Computed properties of SrGa5 (P6/mmm)

This crystal was built from SrIn5 (P6/mmm) by replacing In by Ga.

PBEsol: plane-wave DFT (our DFT code), gave the structure
MACE-MPA-0: machine-learned potential, relaxed for itself

Computing times, on virtual CPUs of a shared AMD EPYC server
Method | k-points | One run
PBEsol (our DFT code) | 8×8×5 | 14 s on 1 CPU
r2SCAN (our DFT code) | 8×8×5 | 24 s on 1 CPU
HSE06 (our DFT code) | 7×7×4 | 56 s on 2 CPUs
MACE-MPA-0 | n/a | under 1 s on 1 CPU
One run is the wall time to compute the 6-atom cell from scratch, at fixed geometry with those k-points, plus any analysis of its bands, orbitals and charges, which differs between methods.

The plasma energy is the unscreened one, from the bands' slopes on the Fermi surface, which was sampled on a fine grid of its own, and not on the k-mesh. It is not the plasmon's energy, which is shifted by transitions between bands. Among metals that have been measured, Drude fits to optical data mostly come within 10% of such values for simple and noble metals. They are up to about 40% lower for transition metals and their compounds, and lower still for strongly correlated ones. The mean over directions is a root mean square, and can be far from the value in any one direction: here the values in the basal plane and along c differ by a factor of up to 1.8. The resistivity is only the part that phonons cause in a perfect, ordered crystal, by the Boltzmann equation with harmonic phonons and no thermal expansion. In tests, half of 74 compounds measured 1.1 to 2 times r2SCAN's value, or 1.2 to 2.1 times PBEsol's, in part from their defects. A quarter measured more, carbides often several times as much, and a few about a third less than was computed. The mean over directions is the inverse of the mean conductivity, and is near a polycrystal's value.

Property | PBEsol | MACE-MPA-0
Formation energy (eV/atom) | −0.297 | −0.281
Volume per atom (Å³) | 20.26 | 21.87
Resistivity from phonons at 300 K (mean over directions), in μΩ cm | 24.7 | n/a
Drude plasma energy (mean over directions), in eV | 6.84 | n/a

It has no band gap in PBEsol, and the states at the Fermi level are mainly Ga p. It has none in HSE06 either. mBEEF in the program VASP has no result, as its relaxation didn't settle in 14 steps.

At 0 K, PBEsol finds no imaginary vibration in a supercell of 48 atoms, though r2SCAN in our DFT code finds an imaginary vibration in a supercell of 48 atoms, which may only come from too few k-points.

The crystal is hexagonal (P6/mmm). Its primitive cell in fractional coordinates:
a, b, c = 4.552, 4.552, 6.774 Å; α, β, γ = 90°, 90°, 120°
Sr 0 0 0
Ga 0 0 0.5
Ga 0.3333 0.6667 0.2983
Ga 0.6667 0.3333 0.7017
Ga 0.6667 0.3333 0.2983
Ga 0.3333 0.6667 0.7017